Sc3In2GaN6 (P-3m1)

This crystal was built from Sc3In2AlN6 (P-3m1; itself made from ScN by substitution) by replacing Al by Ga.

Our DFT code relaxed the cell in r2SCAN, with our DFT code's soft PAW datasets, plane waves to 500 eV, Gaussian smearing of 0.02 eV. That geometry also served for the hybrid HSE06 (VASP).

Computing times, on virtual CPUs of a shared AMD EPYC server
Method | k-points | One run
r2SCAN (our DFT code) | 9×9×2 | 42 s on 1 CPU
r2SCAN+rVV10 (our DFT code) | 9×9×2 | 18 s on 1 CPU
TASK (VASP) | 9×9×2 | not given
HSE06 (VASP) | 5×5×1 | not given
One run is the wall time to compute the 12-atom cell from scratch, at fixed geometry with those k-points, plus any analysis of its bands, orbitals and charges, which differs between methods.

For the thermal conductivity, force constants were fitted to randomly displaced supercells, with k-meshes of their own, for the phonons' Boltzmann equation with three-phonon, four-phonon and isotope scattering. The crystal is perfect, ordered and at its 0 K volume, and conduction and scattering by electrons are left out. With r2SCAN or PBEsol, half of about 90 measured crystals came within a fifth and nine in ten within a factor of 2, not counting the softest and most anharmonic, for which no value is given. Heat that tunnels between modes is added, by Wigner's formula. Where vibrations are sensitive to thermal motion, as here, PBEsol has typically come out a sixth too low. A random alloy can conduct several times less than an ordered one, and tens of times less if its masses differ widely. A learned potential lacks long-range dipole forces, and is typically 10 to 25% from DFT.

The crystal is trigonal (P-3m1). Its primitive cell in POSCAR format:
Sc3In2GaN6
1.0
3.2114 0 0
-1.6057 2.7811 0
0 0 15.3921
N Ga Sc In
6 1 3 2
Direct
0 0 0.2399
0.3333 0.6667 0.4185
0.6667 0.3333 0.5815
0 0 0.7601
0.3333 0.6667 0.9237
0.6667 0.3333 0.0763
0 0 0
0.3333 0.6667 0.1583
0 0 0.5
0.6667 0.3333 0.8417
0.6667 0.3333 0.3292
0.3333 0.6667 0.6708

Method | Band gap (eV) | Formation energy (eV/atom) | Volume per atom (Å³) | Mean lattice thermal conductivity at 300 K (W/(m K))
r2SCAN | 2.17 | −1.056 | 11.46 | 6.49
HSE06 | 2.97 | n/a | n/a | n/a

In r2SCAN the gap is indirect; the valence edge is mainly N p; the conduction edge is mainly Sc d.

At 0 K, r2SCAN finds no imaginary vibration at the zone centre.